Bi2SbAs3 (Cm)

This crystal was derived from SbAs (C2/m; itself made from Sb by substitution) by replacing 66.7% of the Sb by Bi in an ordered pattern.

We optimised the atoms and lattice with plane-wave PBE in our DFT code, keeping the symmetry. For comparison we relaxed it with the machine-learned potential SevenNet-l3i5.

Computing times, on virtual CPUs of a shared Intel Xeon (Granite Rapids) server
Method | k-points | One run
PBE (our DFT code) | 5×5×5 | 6.2 min on 1 CPU
revTPSS (VASP) | 5×5×5 | not given
SevenNet-l3i5 | n/a | under 1 s on 1 CPU
One run is the wall time to compute the 12-atom cell from scratch, at fixed geometry with those k-points, plus any analysis of its bands, orbitals and charges, which differs between methods.

The density of states is a broadened average over interpolated bands, and can be 20% or more from the value at the Fermi level itself.

{"space_group": "Cm (No. 8)", "abc_angstrom": [8.052, 12.523, 7.23], "angles": [90, 109.28, 90], "sites": [["As", "4b", 0.4935, 0.1674, 0.6056], ["As", "2a", 0.0047, 0, 0.5993], ["As", "4b", 0.3386, 0.3347, 0.401], ["As", "2a", 0.3319, 0, 0.4047], ["Bi", "4b", 0.0281, 0.1693, 0.1372], ["Bi", "2a", 0.5196, 0, 0.1368], ["Sb", "4b", 0.3082, 0.167, 0.8586], ["Bi", "2a", 0.807, 0, 0.8545]]}

Property | PBE | SevenNet-l3i5
Formation energy (eV/atom) | 0.053 | 0.044
Volume per atom (Å³) | 28.67 | 29.67
Bulk modulus (GPa) | n/a | 26
Density of states within 0.4 eV of E_F (states/eV per atom) | 0.20 | n/a

It has no band gap in PBE, and the states at the Fermi level are mainly As p and Bi p.

At 0 K, SevenNet-l3i5 finds no imaginary vibration at the zone centre. In PBE it is unstable against its elements.